Relaxed structures from a DFT study of La on Y's site in YOF (R-3m)

They can include metastable forms and reference structures, such as a clean host or a free molecule. Learned potentials proposed many of the starting structures, and made any amorphous part.

A periodic cell (F44LaO44Y43, charge -2), relaxed in r2SCAN:
132
Lattice="-1.8981 -1.0959 12.5995 -11.3886 2.1917 -6.2998 3.7962 -10.9587 -6.2998" pbc="T T T"
O -7.596 -8.893 -10.451
O -5.507 -7.673 -8.565
O -7.59 -4.25 -8.558
La -7.592 -8.662 -8.065
Y -5.779 -5.506 -8.114
Y -3.74 -8.783 -8.044
F -1.881 -9.88 -6.989
F -3.753 -6.561 -6.953
F -9.497 -3.271 -6.971
F -7.593 -6.464 -6.857
F -3.783 -8.761 -5.609
F -0.02 -8.762 -5.632
F -9.516 -5.472 -5.59
F -5.672 -5.467 -5.59
F -1.899 -5.45 -5.606
F -7.58 -2.189 -5.616
F -9.46 1.067 -5.646
F -7.59 -8.756 -5.52
Y -5.688 -9.862 -4.564
Y -1.884 -9.863 -4.571
Y -3.801 -6.57 -4.574
Y -0.031 -6.552 -4.567
Y -9.49 -3.3 -4.578
Y -5.693 -3.291 -4.582
Y -7.598 0.017 -4.575
Y 1.979 -9.791 -4.514
Y -7.59 -6.562 -4.537
O 1.8 -7.592 -4.075
O -5.687 -7.665 -3.993
O -1.914 -7.67 -4.008
O -7.593 -4.379 -4.003
O -3.79 -4.373 -4.002
O -9.472 -1.117 -4.029
O -5.683 -1.096 -4.021
O -5.693 -9.858 -2.291
O -1.922 -9.857 -2.296
O 1.709 -9.866 -2.261
O -7.591 -6.569 -2.276
O -3.795 -6.57 -2.285
O -0.009 -6.564 -2.288
O -9.495 -3.291 -2.295
O -5.699 -3.29 -2.3
O -1.9 -3.283 -2.282
O -11.39 -0.087 -2.321
O -7.581 -0.019 -2.309
O -3.794 -0.001 -2.293
Y 1.983 -7.695 -1.811
Y -9.491 -1.1 -1.752
Y -9.496 -7.667 -1.737
Y -5.688 -7.67 -1.717
Y -1.878 -7.664 -1.736
Y -7.601 -4.375 -1.72
Y -3.795 -4.383 -1.738
Y 0.009 -4.397 -1.735
Y -5.695 -1.103 -1.75
Y -1.898 -1.091 -1.715
F -7.59 -8.763 -0.694
F -3.79 -8.768 -0.688
F -0.05 -8.754 -0.651
F -9.496 -5.467 -0.698
F -5.69 -5.467 -0.699
F -1.905 -5.479 -0.681
F -7.597 -2.184 -0.703
F -3.819 -2.198 -0.706
F -0.004 -2.201 -0.693
F -9.422 1.052 -0.655
F -9.492 -7.651 0.593
F -0.015 -10.957 0.701
F -5.674 -7.666 0.667
F -1.918 -7.659 0.696
F -7.589 -4.352 0.657
F -3.787 -4.375 0.664
F -0.012 -4.41 0.677
F -9.496 -1.102 0.681
F -5.712 -1.098 0.66
F -1.936 -1.125 0.651
Y -3.813 -8.769 1.734
Y -0.005 -8.757 1.721
Y -5.665 -5.454 1.728
Y -1.906 -5.484 1.745
Y -11.376 -2.201 1.738
Y -7.603 -2.2 1.727
Y -3.795 -2.169 1.73
Y -0.003 -2.242 1.712
Y -7.677 -8.697 1.782
Y -9.493 -5.566 1.788
O -7.496 -6.494 2.219
O -5.673 -9.873 2.273
O -1.898 -9.861 2.293
O 1.889 -9.857 2.296
O -3.788 -6.578 2.294
O -0.01 -6.571 2.301
O -9.489 -3.268 2.284
O -5.697 -3.268 2.278
O -1.923 -3.304 2.282
O -11.384 0.001 2.298
O -7.597 0.002 2.282
O -3.821 -0.008 2.275
O -3.77 -8.763 4.01
O -0.002 -8.76 4.009
O -5.686 -5.468 4.006
O -1.905 -5.48 4.019
O -11.396 -2.175 4.018
O -7.576 -2.179 4.001
O -3.807 -2.209 4.003
Y -1.884 -9.86 4.573
Y -3.821 -6.572 4.567
Y -0.003 -6.57 4.58
Y -9.487 -3.25 4.563
Y -5.701 -3.306 4.555
Y -1.904 -3.292 4.559
Y -11.39 0.009 4.58
Y -7.594 0.004 4.554
Y -3.854 -0.017 4.559
F -0.002 -10.956 5.606
F -1.905 -7.662 5.612
F -7.574 -4.365 5.626
F -3.794 -4.379 5.627
F 0 -4.387 5.622
F -9.466 -1.079 5.608
F -5.711 -1.108 5.625
F -1.965 -1.141 5.654
F -0.01 -6.548 6.971
F -5.679 -3.283 6.993
F -1.894 -3.297 6.998
F -7.574 0.001 6.974
Y -3.79 -4.373 8.044
Y -5.692 -1.09 8.037
Y -1.897 -1.098 8.04
O -1.899 -5.458 8.6
O -3.794 -2.187 8.6
O -1.899 -1.095 10.312

A periodic cell (F44LaO44Y43, charge -1, atomic moments summing to 0.6 μB), relaxed in r2SCAN:
132
Lattice="-1.8981 -1.0959 12.5995 -11.3886 2.1917 -6.2998 3.7962 -10.9587 -6.2998" pbc="T T T"
O -7.593 -8.844 -10.423
O -5.544 -7.659 -8.592
O -7.59 -4.309 -8.583
Y -5.726 -5.483 -8.081
Y -3.748 -8.781 -8.044
La -7.593 -8.705 -8.043
F -1.884 -9.874 -6.988
F -3.764 -6.565 -6.965
F -9.491 -3.283 -6.982
F -7.592 -6.475 -6.89
F -3.783 -8.761 -5.609
F -0.009 -8.764 -5.624
F -9.511 -5.475 -5.598
F -5.672 -5.472 -5.6
F -1.894 -5.465 -5.61
F -7.582 -2.198 -5.619
F -9.466 1.076 -5.636
F -7.591 -8.763 -5.52
Y -5.689 -9.867 -4.555
Y -1.893 -9.864 -4.571
Y -3.795 -6.571 -4.569
Y -0.016 -6.564 -4.569
Y -9.49 -3.3 -4.574
Y -5.687 -3.294 -4.575
Y -7.589 0.003 -4.576
Y 1.927 -9.826 -4.55
Y -7.589 -6.565 -4.537
O -5.684 -7.667 -3.997
O -1.904 -7.671 -4.008
O 1.847 -7.624 -4.048
O -7.59 -4.381 -4.005
O -3.788 -4.379 -4.004
O -9.474 -1.114 -4.027
O -5.684 -1.102 -4.018
O -5.692 -9.863 -2.288
O -1.917 -9.861 -2.296
O 1.748 -9.851 -2.29
O -7.591 -6.574 -2.278
O -3.794 -6.574 -2.287
O -0.004 -6.569 -2.29
O -9.489 -3.294 -2.297
O -5.696 -3.291 -2.298
O -1.898 -3.286 -2.286
O -11.389 -0.085 -2.318
O -7.579 -0.017 -2.308
O -3.794 -0.002 -2.294
Y 1.933 -7.675 -1.779
Y -9.494 -7.669 -1.735
Y -5.689 -7.672 -1.726
Y -1.888 -7.668 -1.737
Y -7.593 -4.381 -1.727
Y -3.794 -4.385 -1.738
Y 0.004 -4.392 -1.737
Y -9.485 -1.109 -1.747
Y -5.69 -1.104 -1.746
Y -1.902 -1.097 -1.724
F -7.59 -8.767 -0.69
F -3.793 -8.768 -0.689
F -0.033 -8.756 -0.664
F -9.493 -5.473 -0.693
F -5.69 -5.475 -0.695
F -1.901 -5.481 -0.685
F -7.593 -2.191 -0.699
F -3.809 -2.2 -0.699
F -0.002 -2.2 -0.692
F -9.421 1.055 -0.656
F -9.492 -7.657 0.636
F -0.013 -10.956 0.696
F -5.684 -7.67 0.673
F -1.91 -7.666 0.69
F -7.591 -4.368 0.667
F -3.794 -4.384 0.671
F -0.004 -4.403 0.677
F -9.494 -1.105 0.685
F -5.709 -1.1 0.668
F -1.925 -1.114 0.663
Y -3.802 -8.77 1.729
Y -0.003 -8.763 1.728
Y -7.621 -8.731 1.747
Y -5.68 -5.468 1.726
Y -1.904 -5.486 1.736
Y -11.382 -2.199 1.734
Y -7.599 -2.198 1.728
Y -3.799 -2.183 1.727
Y -0.001 -2.231 1.712
Y -9.491 -5.513 1.755
O -7.541 -6.528 2.247
O -5.676 -9.874 2.27
O -1.898 -9.864 2.291
O 1.89 -9.859 2.298
O -3.793 -6.579 2.29
O -0.008 -6.574 2.297
O -9.49 -3.279 2.284
O -5.698 -3.281 2.28
O -1.917 -3.302 2.279
O -11.387 -0.006 2.298
O -7.594 -0.001 2.287
O -3.816 -0.009 2.273
O -3.776 -8.766 4.006
O -0.002 -8.764 4.01
O -5.689 -5.474 4.004
O -1.904 -5.485 4.012
O -11.392 -2.187 4.013
O -7.583 -2.187 4.001
O -3.807 -2.205 3.998
Y -1.887 -9.865 4.566
Y -3.809 -6.576 4.563
Y -0.001 -6.574 4.571
Y -9.487 -3.269 4.561
Y -5.699 -3.299 4.557
Y -1.906 -3.3 4.559
Y -11.388 0.001 4.572
Y -7.595 -0.003 4.561
Y -3.843 -0.013 4.559
F -0.002 -10.958 5.611
F -1.902 -7.669 5.612
F -7.581 -4.378 5.616
F -3.797 -4.385 5.619
F -0.001 -4.395 5.62
F -9.476 -1.093 5.607
F -5.706 -1.107 5.618
F -1.965 -1.138 5.649
F -0.005 -6.564 6.977
F -5.684 -3.289 6.986
F -1.896 -3.3 6.995
F -7.578 -0.003 6.975
Y -3.793 -4.381 8.038
Y -5.692 -1.096 8.035
Y -1.902 -1.1 8.048
O -1.899 -5.47 8.597
O -3.795 -2.193 8.597
O -1.9 -1.099 10.315

A periodic cell (F44LaO44Y43, charge +3, atomic moments summing to 0.9 μB), relaxed in r2SCAN:
132
Lattice="-1.8981 -1.0959 12.5995 -11.3886 2.1917 -6.2998 3.7962 -10.9587 -6.2998" pbc="T T T"
O -8.089 -8.495 -9.931
O -5.63 -7.694 -8.647
O -7.571 -4.363 -8.595
Y -3.7 -8.788 -8.053
Y -5.661 -5.456 -8.036
La -7.359 -8.909 -7.687
F -1.904 -9.877 -6.999
F -7.691 -6.573 -7.002
F -3.795 -6.596 -7.009
F -9.482 -3.272 -6.978
F -0.109 -8.707 -5.699
F -3.764 -8.748 -5.583
F -9.529 -5.471 -5.621
F -5.717 -5.523 -5.641
F -1.903 -5.487 -5.627
F -7.564 -2.215 -5.622
F -7.561 -8.793 -5.379
F -9.878 1.305 -5.252
Y 1.66 -9.726 -4.906
Y -3.793 -6.574 -4.572
Y -0.039 -6.519 -4.571
Y -5.685 -3.296 -4.559
Y -5.659 -9.893 -4.461
Y -1.959 -9.852 -4.546
Y -7.57 -6.56 -4.511
Y -9.464 -3.34 -4.542
Y -7.571 -0.039 -4.539
O -5.667 -7.672 -3.982
O -1.88 -7.668 -3.992
O 1.851 -7.709 -3.984
O -7.571 -4.4 -3.987
O -3.799 -4.391 -4.017
O -9.477 -1.16 -4.021
O -5.697 -1.112 -3.997
O 2.334 -10.115 -2.788
O -5.692 -9.876 -2.25
O -7.577 -6.584 -2.268
O -3.774 -6.575 -2.293
O 0.003 -6.53 -2.275
O -9.462 -3.336 -2.262
O -5.68 -3.289 -2.273
O -1.908 -3.28 -2.296
O -11.347 -0.061 -2.332
O -7.587 -0.021 -2.307
O -3.804 -0.007 -2.298
O -1.935 -9.874 -2.248
Y -1.901 -7.649 -1.754
Y -0.021 -4.35 -1.751
Y -1.916 -1.118 -1.751
Y -9.464 -7.67 -1.743
Y -5.665 -7.664 -1.732
Y 1.92 -7.483 -1.712
Y -7.559 -4.398 -1.701
Y -3.792 -4.389 -1.734
Y -9.431 -1.19 -1.724
Y -5.682 -1.108 -1.72
F 0.394 -8.991 -1.038
F -7.557 -8.795 -0.663
F -3.797 -8.744 -0.666
F -5.677 -5.49 -0.682
F -1.918 -5.472 -0.676
F -7.571 -2.191 -0.663
F 0.026 -2.216 -0.659
F -9.488 -5.55 -0.634
F -3.755 -2.16 -0.644
F -9.279 0.97 -0.559
F -1.731 -7.756 0.581
F -0.038 -10.932 0.678
F -9.506 -7.822 0.735
F -5.68 -7.645 0.696
F -7.588 -4.382 0.691
F -3.812 -4.36 0.692
F 0.003 -4.423 0.686
F -9.503 -1.136 0.723
F -5.674 -1.075 0.721
F -1.797 -1.019 0.735
Y -3.752 -8.779 1.693
Y -7.43 -8.656 1.694
Y -9.478 -5.46 1.733
Y -1.893 -5.518 1.72
Y -5.662 -5.446 1.722
Y -0.02 -2.401 1.708
Y -11.384 -2.195 1.737
Y -3.809 -2.203 1.735
Y 0.034 -8.778 1.769
Y -7.603 -2.195 1.755
O -5.641 -9.87 2.246
O -3.759 -6.599 2.247
O -1.893 -9.865 2.274
O 1.909 -9.865 2.307
O 0.002 -6.579 2.313
O -7.581 -6.543 2.285
O -9.486 -3.304 2.305
O -5.703 -3.275 2.307
O -1.923 -3.323 2.284
O -11.4 -0.016 2.328
O -7.588 -0.014 2.331
O -3.788 0.064 2.327
O -3.782 -8.764 3.978
O 0.013 -8.771 4.002
O -5.674 -5.494 3.989
O -1.9 -5.485 4.003
O -11.389 -2.201 4.009
O -3.804 -2.226 3.997
O -7.623 -2.18 4.058
Y -1.915 -9.85 4.493
Y -3.783 -6.586 4.553
Y -0.001 -6.588 4.578
Y -9.492 -3.265 4.584
Y -5.716 -3.324 4.575
Y -1.917 -3.341 4.57
Y -3.948 -0.116 4.599
Y -11.418 -0.004 4.556
Y -7.621 -0.002 4.616
F -0.046 -10.936 5.507
F -1.888 -7.659 5.599
F -7.57 -4.419 5.606
F -3.797 -4.39 5.61
F 0.004 -4.396 5.609
F -5.693 -1.135 5.606
F -1.957 -1.007 5.6
F -9.647 -1.028 5.728
F 0.001 -6.599 7.013
F -5.7 -3.291 6.985
F -1.891 -3.242 6.955
F -7.571 -0.039 6.971
Y -3.815 -4.383 8.016
Y -5.707 -1.115 8.045
Y -1.932 -1.111 8.084
O -1.916 -5.457 8.576
O -3.807 -2.197 8.593
O -1.917 -1.102 10.33

A periodic cell (F22LaO22Y21, charge +3, net moment 1 μB), relaxed in HSE06:
66
Lattice="7.5924 -6.5752 0 -7.5924 -2.1917 6.2998 -1.8981 -7.6711 -6.2998" pbc="T T T"
F -0.393 -8.551 -5.178
Y 3.537 -12.985 -4.929
Y 1.865 -9.805 -4.536
O 1.929 -14.167 -3.975
O 0.019 -11.024 -4.033
O 3.735 -10.973 -3.998
O -2.433 -7.373 -3.622
O -3.32 -6.842 -2.816
O 0.037 -6.596 -2.352
O -0.035 -13.207 -2.266
O -5.697 -9.886 -2.324
O -1.846 -9.944 -2.329
O 1.897 -9.795 -2.292
O 5.714 -9.837 -2.31
Y 0.061 -11.047 -1.778
Y 5.748 -7.669 -1.769
Y 1.968 -7.624 -1.753
Y 0.001 -4.369 -1.766
Y -3.826 -10.972 -1.724
Y 3.819 -10.738 -1.718
Y -5.843 -7.794 -1.725
La -1.647 -7.832 -1.382
F 2.289 -12.267 -1.135
F -1.919 -12.107 -0.666
F -7.55 -8.839 -0.658
F -3.859 -8.675 -0.704
F 3.864 -8.704 -0.681
F -2.044 -5.483 -0.716
F 1.86 -5.495 -0.722
F 0.058 -2.237 -0.662
F -5.858 -11.9 -0.567
F 0.21 -8.882 -0.52
F 0.155 -11.141 0.55
F 3.693 -4.311 0.555
F -1.916 -14.396 0.731
F -3.777 -10.942 0.673
F -5.744 -7.576 0.651
F 1.964 -7.629 0.737
F 5.827 -7.58 0.734
F -0.061 -4.446 0.677
F -3.885 -4.326 0.661
F -1.862 -7.68 0.918
Y -1.886 -12.061 1.716
Y -7.437 -8.634 1.702
Y 1.857 -5.521 1.744
Y -0.023 -2.418 1.699
Y -3.759 -8.79 1.762
Y 0.063 -8.761 1.839
Y 3.798 -8.753 1.752
Y -1.957 -5.472 1.788
Y -5.684 -5.448 1.758
O -1.823 -9.908 2.264
O 1.906 -9.851 2.328
O -5.654 -9.816 2.257
O -3.827 -6.578 2.268
O -0.025 -6.554 2.334
O -7.601 -6.544 2.308
O -1.933 -3.302 2.292
O -3.757 -8.775 3.977
O -5.711 -5.475 3.979
O -1.977 -5.442 4.035
O 0.013 -8.753 4.052
Y -3.861 -6.573 4.488
Y -5.711 -3.304 4.543
Y -0.046 -6.554 4.558
F -1.955 -7.641 5.493

A periodic cell (F22LaO22Y21, charge +2), relaxed in HSE06:
66
Lattice="7.5924 -6.5752 0 -7.5924 -2.1917 6.2998 -1.8981 -7.6711 -6.2998" pbc="T T T"
F -0.374 -8.551 -5.276
Y 3.595 -13.03 -4.855
Y -1.948 -10.008 -4.559
Y 1.871 -9.818 -4.546
O 0.009 -10.986 -4.031
O 3.751 -10.945 -4.036
O 1.918 -7.647 -4.031
O -2.413 -7.388 -3.64
O -3.421 -6.782 -2.7
O -0.006 -13.187 -2.286
O -1.857 -9.959 -2.308
O -5.692 -9.883 -2.338
O 5.716 -9.851 -2.319
O 1.915 -9.839 -2.299
O 0.071 -6.576 -2.322
Y 0.056 -11.032 -1.771
Y 3.846 -10.839 -1.779
Y -5.766 -7.771 -1.784
Y 5.733 -7.68 -1.764
Y -3.822 -10.973 -1.72
Y 1.962 -7.659 -1.744
Y 0.015 -4.36 -1.747
La -1.716 -7.78 -1.44
F 2.242 -12.251 -1.022
F -1.904 -12.103 -0.669
F -7.529 -8.809 -0.697
F 3.847 -8.76 -0.708
F -3.877 -8.717 -0.659
F 1.879 -5.48 -0.699
F -1.97 -5.437 -0.653
F 0.048 -2.223 -0.678
F -5.838 -11.918 -0.588
F 0.171 -8.877 -0.565
F 0.136 -11.109 0.577
F 3.721 -4.316 0.589
F -1.888 -14.361 0.686
F -3.779 -10.942 0.668
F -5.747 -7.605 0.692
F 1.935 -7.649 0.702
F 5.772 -7.627 0.677
F -3.868 -4.351 0.677
F -0.038 -4.397 0.706
F -1.876 -7.678 0.902
Y -1.885 -12.057 1.707
Y 3.788 -8.766 1.723
Y -7.495 -8.645 1.737
Y 1.859 -5.496 1.728
Y -3.783 -8.787 1.762
Y 0.045 -8.762 1.812
Y -5.68 -5.46 1.752
Y -1.941 -5.469 1.786
O -1.841 -9.903 2.268
O 1.895 -9.85 2.321
O -3.818 -6.58 2.287
O -0.013 -6.556 2.323
O -7.599 -6.542 2.315
O 3.785 -6.526 2.274
O -1.933 -3.299 2.298
O -3.77 -8.78 3.989
O 0.007 -8.754 4.035
O -5.696 -5.472 3.985
O -1.957 -5.449 4.038
Y -3.842 -6.578 4.514
Y -5.707 -3.288 4.546
Y -0.016 -6.558 4.56
F -1.938 -7.649 5.519

A periodic cell (F22LaO22Y21), relaxed in HSE06:
66
Lattice="7.5924 -6.5752 0 -7.5924 -2.1917 6.2998 -1.8981 -7.6711 -6.2998" pbc="T T T"
F 0.016 -8.771 -5.623
Y 3.782 -13.142 -4.581
Y -1.896 -9.883 -4.577
Y 1.902 -9.863 -4.565
O -1.898 -7.674 -4.066
O 0.014 -10.964 -4.014
O 3.801 -10.951 -4.015
O 1.905 -7.677 -4.009
O -0.003 -13.157 -2.301
O -5.702 -9.867 -2.306
O -1.899 -9.948 -2.322
O 1.899 -9.862 -2.31
O 5.694 -9.855 -2.302
O -3.869 -6.533 -2.323
O 0.071 -6.53 -2.319
Y 3.783 -10.936 -1.753
Y -5.717 -7.673 -1.753
Y 0.011 -4.358 -1.751
Y -3.809 -10.979 -1.745
Y 0.011 -10.982 -1.749
La -1.899 -7.671 -1.695
Y 1.917 -7.67 -1.745
Y 5.697 -7.673 -1.741
F -5.691 -12.058 -0.695
F -1.897 -12.07 -0.685
F 1.881 -12.052 -0.681
F -7.591 -8.763 -0.689
F -3.868 -8.804 -0.659
F 0.067 -8.804 -0.659
F 3.79 -8.766 -0.695
F 1.912 -5.471 -0.678
F -1.901 -5.398 -0.653
F 0.001 -2.188 -0.687
F -1.898 -14.242 0.682
F -3.788 -10.964 0.685
F -0.011 -10.959 0.692
F -5.703 -7.662 0.695
F 1.899 -7.666 0.692
F 5.68 -7.683 0.677
F -3.819 -4.38 0.691
F 0.01 -4.38 0.692
F 3.804 -4.382 0.682
F -1.902 -7.669 0.785
Y -1.899 -12.05 1.736
Y -7.578 -8.756 1.723
Y 3.79 -8.768 1.738
Y -5.7 -5.473 1.738
Y 1.897 -5.482 1.734
Y -3.804 -8.772 1.76
Y 0.006 -8.771 1.765
Y -1.906 -5.471 1.759
O -1.9 -9.863 2.304
O 1.891 -9.862 2.302
O -7.596 -6.563 2.289
O -3.81 -6.571 2.304
O 0.002 -6.569 2.304
O 3.788 -6.581 2.285
O -1.91 -3.291 2.289
O -3.794 -8.766 4.009
O 0.002 -8.765 4.013
O -5.694 -5.471 4.005
O -1.905 -5.486 4.008
Y -3.804 -6.576 4.559
Y -0.003 -6.573 4.561
Y -5.691 -3.285 4.56
F -1.9 -7.672 5.608

A periodic cell (F22LaO22Y21, charge -1, net moment 1 μB), relaxed in HSE06:
66
Lattice="7.5924 -6.5752 0 -7.5924 -2.1917 6.2998 -1.8981 -7.6711 -6.2998" pbc="T T T"
F 0.024 -8.782 -5.641
Y -1.896 -9.909 -4.587
Y 1.883 -9.845 -4.57
Y 3.826 -13.11 -4.548
O -1.899 -7.753 -4.112
O 0.013 -10.974 -4.018
O 3.748 -10.912 -4.05
O 1.911 -7.673 -4.021
O -0.014 -13.157 -2.304
O -5.704 -9.878 -2.307
O -1.897 -9.944 -2.327
O 1.898 -9.87 -2.312
O 5.695 -9.784 -2.288
O -3.943 -6.564 -2.299
O 0.143 -6.561 -2.296
Y 3.83 -10.964 -1.799
Y 1.94 -7.691 -1.751
Y -0.039 -4.389 -1.795
Y -3.795 -10.966 -1.741
Y 0.012 -10.971 -1.749
Y -5.74 -7.686 -1.75
Y 5.697 -7.651 -1.739
La -1.898 -7.61 -1.739
F -5.686 -12.06 -0.705
F -1.897 -12.068 -0.691
F 1.865 -12.043 -0.673
F -7.605 -8.771 -0.69
F -3.861 -8.801 -0.667
F 0.06 -8.8 -0.663
F 3.787 -8.773 -0.693
F 1.926 -5.468 -0.67
F 0.003 -2.189 -0.691
F -1.905 -5.38 -0.599
F -1.895 -14.236 0.639
F -3.784 -10.957 0.669
F -0.021 -10.946 0.687
F -5.702 -7.665 0.684
F 1.896 -7.67 0.687
F 5.664 -7.691 0.668
F -3.82 -4.376 0.691
F 0.015 -4.395 0.686
F 3.805 -4.383 0.676
F -1.904 -7.663 0.772
Y -3.805 -8.778 1.745
Y -0.009 -8.777 1.747
Y 3.793 -8.761 1.732
Y -5.684 -5.463 1.728
Y 1.91 -5.485 1.725
Y -1.9 -12.093 1.763
Y -7.624 -8.724 1.756
Y -1.906 -5.479 1.764
O -1.903 -9.857 2.296
O 1.887 -9.853 2.295
O -3.804 -6.571 2.301
O 0.001 -6.572 2.295
O 3.782 -6.587 2.278
O -7.543 -6.524 2.255
O -1.916 -3.3 2.288
O -3.788 -8.759 4.004
O 0.004 -8.761 4.003
O -5.695 -5.47 4.003
O -1.905 -5.484 4.01
Y -0.005 -6.569 4.55
Y -3.821 -6.576 4.561
Y -5.698 -3.296 4.558
F -1.896 -7.662 5.61

A periodic cell (F22LaO22Y21, charge -2), relaxed in HSE06:
66
Lattice="7.5924 -6.5752 0 -7.5924 -2.1917 6.2998 -1.8981 -7.6711 -6.2998" pbc="T T T"
F 0.021 -8.787 -5.654
Y -1.906 -9.92 -4.588
Y 1.858 -9.826 -4.566
Y 3.878 -13.071 -4.507
O 3.693 -10.875 -4.076
O -1.905 -7.802 -4.139
O 0.004 -10.979 -4.016
O 1.906 -7.666 -4.016
O -0.028 -13.151 -2.302
O -1.904 -9.951 -2.326
O -5.712 -9.885 -2.299
O 1.886 -9.872 -2.306
O 5.685 -9.721 -2.261
O -3.995 -6.577 -2.27
O 0.177 -6.574 -2.267
Y 3.877 -10.988 -1.832
La -1.908 -7.564 -1.761
Y -0.104 -4.412 -1.827
Y -3.795 -10.956 -1.731
Y 0.008 -10.962 -1.739
Y -5.76 -7.691 -1.738
Y 1.943 -7.702 -1.749
Y 5.688 -7.627 -1.732
F -5.688 -12.062 -0.702
F -1.904 -12.066 -0.688
F 1.838 -12.039 -0.657
F -7.619 -8.77 -0.691
F -3.863 -8.799 -0.669
F 0.047 -8.793 -0.659
F 3.774 -8.764 -0.68
F 1.93 -5.462 -0.657
F 0.001 -2.184 -0.687
F -1.915 -5.37 -0.563
F -1.9 -14.23 0.597
F -3.794 -10.943 0.66
F -0.036 -10.925 0.688
F -5.699 -7.667 0.682
F 1.884 -7.667 0.69
F 5.65 -7.692 0.666
F -3.824 -4.368 0.694
F 0.008 -4.4 0.69
F 3.795 -4.384 0.678
F -1.913 -7.654 0.77
Y -3.818 -8.781 1.742
Y -0.029 -8.783 1.742
Y 3.789 -8.749 1.733
Y 1.914 -5.484 1.721
Y -5.673 -5.449 1.724
Y -1.908 -12.148 1.8
Y -7.689 -8.682 1.796
Y -1.914 -5.478 1.771
O -7.503 -6.486 2.23
O -1.916 -9.843 2.3
O 1.879 -9.84 2.295
O -3.803 -6.569 2.306
O -0.008 -6.569 2.293
O 3.767 -6.59 2.286
O -1.928 -3.3 2.292
O 0 -8.755 4.003
O -3.797 -8.746 4.008
O -5.697 -5.463 4.006
O -1.91 -5.478 4.015
Y -0.012 -6.564 4.544
Y -3.838 -6.57 4.572
Y -5.711 -3.301 4.562
F -1.9 -7.649 5.612

A periodic cell (F22LaO22Y21, charge +1, net moment 1 μB), relaxed in HSE06:
66
Lattice="7.5924 -6.5752 0 -7.5924 -2.1917 6.2998 -1.8981 -7.6711 -6.2998" pbc="T T T"
F 0.017 -8.806 -5.643
Y 3.776 -13.146 -4.592
Y -1.91 -9.89 -4.552
Y 1.889 -9.88 -4.563
O -1.888 -7.683 -4.07
O 0.008 -10.967 -3.997
O 3.789 -10.956 -4.009
O 1.883 -7.683 -4.011
O 0.056 -6.362 -2.438
O -0.004 -13.156 -2.293
O -5.699 -9.858 -2.314
O -1.903 -9.925 -2.306
O 1.899 -9.85 -2.307
O 5.711 -9.846 -2.312
O -3.86 -6.532 -2.323
Y -5.716 -7.666 -1.761
Y 1.957 -7.667 -1.755
Y -3.815 -10.978 -1.744
Y 0.008 -10.985 -1.748
Y 3.775 -10.93 -1.747
La -1.931 -7.66 -1.707
Y 5.698 -7.652 -1.745
Y 0.003 -4.257 -1.608
F -5.695 -12.058 -0.706
F -1.907 -12.052 -0.683
F 1.891 -12.031 -0.685
F -7.596 -8.782 -0.721
F -3.869 -8.792 -0.654
F 0.067 -8.77 -0.677
F 3.79 -8.763 -0.714
F 1.878 -5.476 -0.683
F -0.007 -2.151 -0.669
F -1.88 -5.391 -0.645
F -1.871 -14.226 0.682
F -3.801 -10.971 0.701
F 1.908 -7.663 0.684
F 5.673 -7.679 0.681
F -5.731 -7.647 0.685
F -3.81 -4.388 0.693
F 0.016 -4.364 0.712
F 3.794 -4.384 0.676
F -0.011 -11.094 0.786
F -1.905 -7.666 0.78
Y -7.586 -8.869 1.585
Y -1.971 -12.038 1.739
Y -3.807 -8.767 1.749
Y 3.798 -8.757 1.732
Y -5.633 -5.463 1.738
Y 1.903 -5.49 1.745
Y 0.004 -8.765 1.761
Y -1.901 -5.477 1.77
O -1.914 -9.863 2.292
O 1.901 -9.863 2.282
O -3.807 -6.571 2.309
O 0.004 -6.57 2.298
O 3.795 -6.571 2.286
O -1.909 -3.295 2.295
O -7.585 -6.717 2.374
O -3.799 -8.761 4.003
O -0.001 -8.765 3.995
O -5.715 -5.463 3.996
O -1.909 -5.488 4.009
Y -5.682 -3.275 4.531
Y -3.806 -6.569 4.567
Y -0.01 -6.565 4.552
F -1.896 -7.667 5.609

A periodic cell (F22LaO22Y21, charge +3, net moment 1 μB), relaxed in DD-RSH-CAM:
66
Lattice="7.5924 -6.5752 0 -7.5924 -2.1917 6.2998 -1.8981 -7.6711 -6.2998" pbc="T T T"
F -0.407 -8.543 -5.138
Y 3.535 -12.986 -4.93
Y 1.869 -9.806 -4.534
O 1.922 -14.168 -3.98
O 0.021 -11.03 -4.033
O 3.733 -10.968 -4.001
O -2.452 -7.362 -3.617
O -3.313 -6.844 -2.819
O -0.04 -13.212 -2.264
O -5.699 -9.885 -2.33
O -1.844 -9.949 -2.329
O 1.897 -9.79 -2.293
O 5.713 -9.834 -2.308
O 0.043 -6.594 -2.349
Y 0.061 -11.051 -1.78
Y 5.751 -7.667 -1.768
Y 1.97 -7.622 -1.753
Y 0.004 -4.366 -1.766
Y -3.828 -10.973 -1.726
Y 3.818 -10.733 -1.715
Y -5.85 -7.796 -1.725
La -1.647 -7.83 -1.382
F 2.297 -12.272 -1.173
F -1.924 -12.113 -0.664
F -7.54 -8.847 -0.654
F -3.861 -8.674 -0.705
F 3.861 -8.707 -0.685
F -2.044 -5.48 -0.712
F 1.865 -5.495 -0.724
F 0.065 -2.238 -0.659
F -5.866 -11.889 -0.559
F 0.201 -8.878 -0.513
F 0.166 -11.154 0.539
F 3.704 -4.314 0.549
F -5.752 -7.568 0.646
F -1.918 -14.398 0.731
F -3.771 -10.938 0.671
F 1.962 -7.63 0.739
F 5.822 -7.579 0.729
F -0.057 -4.444 0.681
F -3.894 -4.326 0.658
F -1.864 -7.681 0.915
Y -1.884 -12.061 1.717
Y 3.796 -8.756 1.75
Y -7.427 -8.632 1.701
Y 1.858 -5.524 1.743
Y -0.02 -2.426 1.696
Y -3.755 -8.789 1.762
Y 0.061 -8.756 1.84
Y -1.959 -5.475 1.789
Y -5.684 -5.448 1.764
O -1.82 -9.908 2.265
O 1.901 -9.851 2.327
O -5.647 -9.813 2.255
O -3.828 -6.579 2.271
O -0.027 -6.553 2.335
O -7.6 -6.544 2.313
O -1.932 -3.305 2.29
O -3.753 -8.777 3.976
O -5.707 -5.475 3.981
O -1.979 -5.441 4.034
O 0.014 -8.753 4.051
Y -3.858 -6.578 4.49
Y -5.709 -3.304 4.535
Y -0.05 -6.555 4.561
F -1.954 -7.639 5.499
